Computed properties of Ga6P2AsSb3 (Pm)

The starting structure is that of GaP (F-43m), with 1/2 of the P replaced by Sb and 1/6 of the P replaced by As in one ordered arrangement.

How was it computed?
PBEsol: plane-wave DFT (VASP), gave the structure
PET-MAD-S 1.6: machine-learned potential, relaxed for itself

Computing times, on virtual CPUs of a shared server
Method | k-points | One run
PBEsol (VASP) | 4×6×3 | 4.9 min on 1 CPU
r2SCAN (VASP) | 4×6×3 | 3.2 min on 6 CPUs
PET-MAD-S 1.6 | n/a | under 1 s on 1 CPU
One run is the wall time to compute the 12-atom cell from scratch, at fixed geometry with those k-points, plus any analysis of its bands, orbitals and charges, which differs between methods.

The formation energy's elemental references include orthorhombic P. The hardness isn't simulated, but is estimated as 0.151 times the shear modulus, by Teter's empirical rule. In tests on known covalent crystals, that was typically within 20% of the measured hardness, and at times 50% off. It leaves out the hardening of real samples by alloying, dopants and other defects.

Where are the atoms?
data_Ga6P2AsSb3
_symmetry_space_group_name_H-M 'Pm'
_symmetry_Int_Tables_number 6
_cell_length_a 7.12
_cell_length_b 4.114
_cell_length_c 10.074
_cell_angle_alpha 90
_cell_angle_beta 90.03
_cell_angle_gamma 90
loop_
_atom_site_label
_atom_site_fract_x
_atom_site_fract_y
_atom_site_fract_z
P1 0.9987 0 0.2587
P2 0.6717 0 0.5825
Ga1 0.997 0 0.0229
Ga2 0.6872 0 0.3466
Ga3 0.3386 0 0.6454
Ga4 0.5 0.5 0
Ga5 0.148 0.5 0.3321
Ga6 0.83 0.5 0.6546
As1 0.1632 0.5 0.5741
Sb1 0.3261 0 0.9092
Sb2 0.5016 0.5 0.2575
Sb3 0.838 0.5 0.9163

What is known of its stability?
At 0 K, PBEsol finds no imaginary vibration at the zone centre.

What does the calculation predict?
Property | Method and value
Formation energy (eV/atom) | PBEsol gives −0.187, PET-MAD-S 1.6 gives −0.304
Volume per atom (Å³) | PBEsol gives 24.59, PET-MAD-S 1.6 gives 24.83
Bulk modulus (GPa) | PBEsol gives 62, PET-MAD-S 1.6 gives 59
Vickers hardness estimate (GPa) | PBEsol gives 5.4, PET-MAD-S 1.6 gives 5.5

It has no band gap in PBEsol.